Relaxed structures: V2MoSe6

A uniaxial stress strained V2MoSe6 along [11-20]. Positive strain is tensile. Indices refer to the conventional cell of the ordered crystal (P-6m2). The atoms and the rest of the lattice relaxed, so that the only stress is the imposed one.

V2MoSe6 (P-6m2), -1% uniaxial strain along [11-20], spin-polarized, relaxed in r2SCAN+rVV10 (VASP):
{"group": "Amm2", "cell": {"a": 20.005, "b": 3.293, "c": 5.777}, "sites": [["Mo", "2a", 0, 0, 0.6662], ["Se", "4c", 0.0829, 0, 0.9987], ["Se", "4c", 0.2456, 0, 0.6674], ["Se", "4c", 0.4046, 0, 0.6674], ["V", "4c", 0.3251, 0, 0]]}

V2MoSe6 (P-6m2), -1% uniaxial strain along [11-20], spin-polarized, relaxed in rev-vdW-DF2 (VASP):
{"group": "Amm2", "cell": {"a": 19.698, "b": 3.279, "c": 5.753}, "sites": [["Mo", "2a", 0, 0, 0.6664], ["Se", "4c", 0.0851, 0, 0.9988], ["Se", "4c", 0.245, 0, 0.6674], ["Se", "4c", 0.4074, 0, 0.6675], ["V", "4c", 0.3262, 0, 0.9997]]}

V2MoSe6 (P-6m2), +1% uniaxial strain along [11-20], spin-polarized, relaxed in r2SCAN+rVV10 (VASP):
{"group": "Amm2", "cell": {"a": 19.955, "b": 3.359, "c": 5.743}, "sites": [["Mo", "2a", 0, 0, 0.331], ["Se", "4c", 0.0827, 0, 0.9969], ["Se", "4c", 0.2456, 0, 0.335], ["Se", "4c", 0.4044, 0, 0.335], ["V", "4c", 0.325, 0, 0.0009]]}

V2MoSe6 (P-6m2), +1% uniaxial strain along [11-20], spin-polarized, relaxed in rev-vdW-DF2 (VASP):
{"group": "Amm2", "cell": {"a": 19.648, "b": 3.346, "c": 5.721}, "sites": [["Mo", "2a", 0, 0, 0.333], ["Se", "4c", 0.0849, 0, 0.9988], ["Se", "4c", 0.2451, 0, 0.3341], ["Se", "4c", 0.4072, 0, 0.3341], ["V", "4c", 0.3263, 0, 0.9998]]}

V2MoSe6 (P-6m2), +2% uniaxial strain along [11-20], spin-polarized, relaxed in r2SCAN+rVV10 (VASP):
{"group": "Amm2", "cell": {"a": 19.927, "b": 3.392, "c": 5.726}, "sites": [["Mo", "2a", 0, 0, 0.3292], ["Se", "4c", 0.0826, 0, 0.9943], ["Se", "4c", 0.2456, 0, 0.3364], ["Se", "4c", 0.4043, 0, 0.3365], ["V", "4c", 0.325, 0, 0.0016]]}

V2MoSe6 (P-6m2), +2% uniaxial strain along [11-20], spin-polarized, relaxed in rev-vdW-DF2 (VASP):
{"group": "Amm2", "cell": {"a": 19.619, "b": 3.379, "c": 5.705}, "sites": [["Mo", "2a", 0, 0, 0.3318], ["Se", "4c", 0.0848, 0, 0.9966], ["Se", "4c", 0.2451, 0, 0.3354], ["Se", "4c", 0.4072, 0, 0.3354], ["V", "4c", 0.3263, 0, 0.0001]]}

V2MoSe6 (P-6m2), +2% uniaxial strain along [11-20], other dimensions held, spin-polarized, relaxed in r2SCAN+rVV10 (VASP):
{"group": "Amm2", "cell": {"a": 19.974, "b": 3.392, "c": 5.76}, "sites": [["Mo", "2a", 0, 0, 0.3299], ["Se", "4c", 0.0823, 0, 0.9954], ["Se", "4c", 0.2457, 0, 0.3358], ["Se", "4c", 0.4039, 0, 0.3359], ["V", "4c", 0.3249, 0, 0.0014]]}

V2MoSe6 (P-6m2), +2% uniaxial strain along [11-20], other dimensions held, spin-polarized, relaxed in rev-vdW-DF2 (VASP):
{"group": "Amm2", "cell": {"a": 19.676, "b": 3.379, "c": 5.737}, "sites": [["Mo", "2a", 0, 0, 0.3328], ["Se", "4c", 0.0845, 0, 0.998], ["Se", "4c", 0.2453, 0, 0.3346], ["Se", "4c", 0.4068, 0, 0.3345], ["V", "4c", 0.3262, 0, 0.9998]]}
